Relaxed structures: In2Sn

In In2Sn, every Sn atom was replaced by Mg, Ga, Sb or Pb. Each began in the structure of In2Sn, and the atoms and the lattice relaxed within its symmetry.

In2Sn (C2/m), relaxed in SG4 (VASP):
{"group": "C2/m", "cell": {"a": 10.345, "b": 4.618, "c": 6.721, "beta": 106.36}, "sites": [["In", "4i", 0, 0, 0.752], ["In", "4i", 0.1669, 0.5, 0.0828], ["Sn", "4i", 0.1666, 0.5, 0.5836]]}

In2Sn (C2/m), relaxed in LDA (CP2K):
{"group": "C2/m", "cell": {"a": 10.23, "b": 4.571, "c": 6.646, "beta": 102.59}, "sites": [["In", "4i", 0.0004, 0, 0.2477], ["In", "4i", 0.1666, 0.5, 0.0818], ["Sn", "4i", 0.1664, 0.5, 0.5839]]}

In2Mg (C2/m), relaxed in PBEsol (our DFT code):
{"group": "C2/m", "cell": {"a": 10.485, "b": 4.55, "c": 6.348, "beta": 110.45}, "sites": [["In", "4i", 0.0082, 0, 0.2588], ["In", "4i", 0.1708, 0.5, 0.0891], ["Mg", "4i", 0.1655, 0.5, 0.5872]]}

In2Mg (C2/m), relaxed in SG4 (VASP):
{"group": "C2/m", "cell": {"a": 10.442, "b": 4.548, "c": 6.346, "beta": 110.34}, "sites": [["In", "4i", 0.0075, 0, 0.2583], ["In", "4i", 0.1705, 0.5, 0.0888], ["Mg", "4i", 0.1655, 0.5, 0.5867]]}

In2Mg (C2/m), relaxed in r2SCAN (our DFT code):
{"group": "C2/m", "cell": {"a": 10.597, "b": 4.565, "c": 6.333, "beta": 109.75}, "sites": [["In", "4i", 0.0108, 0, 0.2598], ["In", "4i", 0.1728, 0.5, 0.0901], ["Mg", "4i", 0.1645, 0.5, 0.587]]}

In2Ga (C2/m), relaxed in PBEsol (our DFT code):
{"group": "C2/m", "cell": {"a": 10.669, "b": 4.309, "c": 6.716, "beta": 116.42}, "sites": [["Ga", "4i", 0.1553, 0.5, 0.5896], ["In", "4i", 0.0193, 0, 0.2659], ["In", "4i", 0.1771, 0.5, 0.0983]]}

In2Ga (C2/m), relaxed in SG4 (VASP):
{"group": "C2/m", "cell": {"a": 10.589, "b": 4.315, "c": 6.659, "beta": 115.94}, "sites": [["Ga", "4i", 0.1562, 0.5, 0.5883], ["In", "4i", 0.0181, 0, 0.2656], ["In", "4i", 0.1767, 0.5, 0.098]]}

In2Sb (C2/m), relaxed in PBEsol (our DFT code):
{"group": "C2/m", "cell": {"a": 11.746, "b": 3.959, "c": 7.147, "beta": 107.78}, "sites": [["In", "4i", 0.0111, 0, 0.7493], ["In", "4i", 0.1675, 0.5, 0.091], ["Sb", "4i", 0.1703, 0.5, 0.5655]]}

In2Sb (C2/m), relaxed in SG4 (VASP):
{"group": "C2/m", "cell": {"a": 11.732, "b": 3.923, "c": 7.099, "beta": 107.62}, "sites": [["In", "4i", 0.0086, 0, 0.7465], ["In", "4i", 0.166, 0.5, 0.0887], ["Sb", "4i", 0.1714, 0.5, 0.5714]]}

In2Sb (C2/m), relaxed in r2SCAN (our DFT code):
{"group": "C2/m", "cell": {"a": 11.825, "b": 3.986, "c": 7.234, "beta": 102.85}, "sites": [["In", "4i", 0.0075, 0, 0.7463], ["In", "4i", 0.1681, 0.5, 0.0971], ["Sb", "4i", 0.1722, 0.5, 0.5681]]}

In2Pb (C2/m), relaxed in SG4 (VASP):
{"group": "C2/m", "cell": {"a": 10.582, "b": 4.667, "c": 6.862, "beta": 106.87}, "sites": [["In", "4i", 0.0005, 0, 0.2401], ["In", "4i", 0.1651, 0.5, 0.0804], ["Pb", "4i", 0.1664, 0.5, 0.5916]]}

In2Pb (C2/m), relaxed in r2SCAN (our DFT code):
{"group": "C2/m", "cell": {"a": 10.641, "b": 4.691, "c": 6.961, "beta": 103.84}, "sites": [["In", "4i", 0.0041, 0, 0.2396], ["In", "4i", 0.165, 0.5, 0.0814], ["Pb", "4i", 0.166, 0.5, 0.5991]]}

In2Pb (C2/m), relaxed in LDA (CP2K):
{"group": "C2/m", "cell": {"a": 10.417, "b": 4.626, "c": 6.786, "beta": 105.7}, "sites": [["In", "4i", 0.0016, 0, 0.2407], ["In", "4i", 0.1659, 0.5, 0.0811], ["Pb", "4i", 0.1661, 0.5, 0.592]]}

In2Ga (C2/m), held on the lattice of In2Sn, relaxed in PBEsol (our DFT code):
{"group": "C2/m", "cell": {"a": 10.349, "b": 4.615, "c": 6.767, "beta": 105.62}, "sites": [["Ga", "4i", 0.1711, 0.5, 0.5689], ["In", "4i", 0, 0, 0.7363], ["In", "4i", 0.1719, 0.5, 0.0978]]}

In2Ga (C2/m), held on the lattice of In2Sn, relaxed in SG4 (VASP):
{"group": "C2/m", "cell": {"a": 10.351, "b": 4.618, "c": 6.724, "beta": 106.52}, "sites": [["Ga", "4i", 0.1693, 0.5, 0.5719], ["In", "4i", 0.0025, 0, 0.2635], ["In", "4i", 0.1724, 0.5, 0.0975]]}

In2Ga (C2/m), held on the lattice of In2Sn, relaxed in r2SCAN (our DFT code):
{"group": "C2/m", "cell": {"a": 10.424, "b": 4.656, "c": 6.774, "beta": 102.95}, "sites": [["Ga", "4i", 0.1926, 0.5, 0.5747], ["In", "4i", 0.0125, 0, 0.7357], ["In", "4i", 0.1647, 0.5, 0.0914]]}
